Computed properties of Ta3RhPt2 (P4/mmm)

The starting structure is a calculated one from the Alexandria database (agm005773207).

Method
The geometry is from PBEsol (our DFT code, 420 eV cutoff) under symmetry constraints. Values from the machine-learned potential PET-OMat-S follow a separate relaxation.

Computing times, on virtual CPUs of a shared AMD EPYC server
Method | k-points | One run
PBEsol (our DFT code) | 13×13×3 | 26 s on 1 CPU
r2SCAN (our DFT code) | 13×13×3 | 37 s on 1 CPU
TM (VASP) | 13×13×3 | not given
HSE06 (our DFT code) | 11×11×3 | 46 s on 4 CPUs
HISS+SOC (our DFT code) | 11×11×3 | 98 s on 16 CPUs
PET-OMat-S | n/a | under 1 s on 1 CPU
PBEsol+DMFT (w2dynamics) | 16×16×4 | not given
One run is the wall time to compute the 6-atom cell from scratch, at fixed geometry with those k-points, plus any analysis of its bands, orbitals and charges, which differs between methods. DMFT's k-points and times are for primitive cells, which can have fewer atoms, and one run covers its bands and all the iterations of its loop.

The plasma energy is the unscreened one, from the bands' slopes on the Fermi surface, which was sampled on a fine grid of its own, and not on the k-mesh. It is not the plasmon's energy, which is shifted by transitions between bands. Among metals that have been measured, Drude fits to optical data mostly come within 10% of such values for simple and noble metals. They are up to about 40% lower for transition metals and their compounds, and lower still for strongly correlated ones. The mean over directions is a root mean square. Spin-orbit coupling can matter with Pt and Ta: in tests on metals with 5d elements, it lowered the plasma energy by 5% typically and 17% at most. The resistivity is only the part that phonons cause in a perfect, ordered crystal, by the Boltzmann equation with harmonic phonons and no thermal expansion. In tests, half of 74 compounds measured 1.1 to 2 times r2SCAN's value, or 1.2 to 2.1 times PBEsol's, in part from their defects. A quarter measured more, carbides often several times as much, and a few about a third less than was computed. Spin-orbit coupling is left out, and can matter with Pt or Ta: in tests with Ta, W, Re, Ir and Pt, leaving it out put the resistivity 4 to 36% low. The mean over directions is the inverse of the mean conductivity, and is near a polycrystal's value.

Structure
data_Ta3RhPt2
_symmetry_space_group_name_H-M 'P4/mmm'
_symmetry_Int_Tables_number 123
_cell_length_a 2.803
_cell_length_b 2.803
_cell_length_c 12.003
_cell_angle_alpha 90
_cell_angle_beta 90
_cell_angle_gamma 90
loop_
_atom_site_label
_atom_site_fract_x
_atom_site_fract_y
_atom_site_fract_z
Rh1 0.5 0.5 0.5
Ta1 0 0 0
Ta2 0 0 0.3399
Pt1 0.5 0.5 0.1685

Properties
Formation energy (eV/atom): PBEsol gives −0.604, PET-OMat-S gives −0.585
Volume per atom (Å³): PBEsol gives 15.71, PET-OMat-S gives 16.25
Resistivity from phonons at 300 K (mean over directions), in μΩ cm: PBEsol gives 15.5
Drude plasma energy (mean over directions), in eV: PBEsol gives 6.25

It has no band gap in PBEsol. It has none in HSE06 or HISS+SOC either. Dynamical mean-field theory (PBEsol+DMFT in w2dynamics; U = 4.5 eV and J = 0.67 eV on Rh d) describes the paramagnet at 600 K. Such results depend on U and J. The paramagnet is a Fermi liquid. It has a mass enhancement of 1.0 and no large unscreened d moment.

Stability
At 0 K, PBEsol finds no imaginary vibration in a supercell of 300 atoms.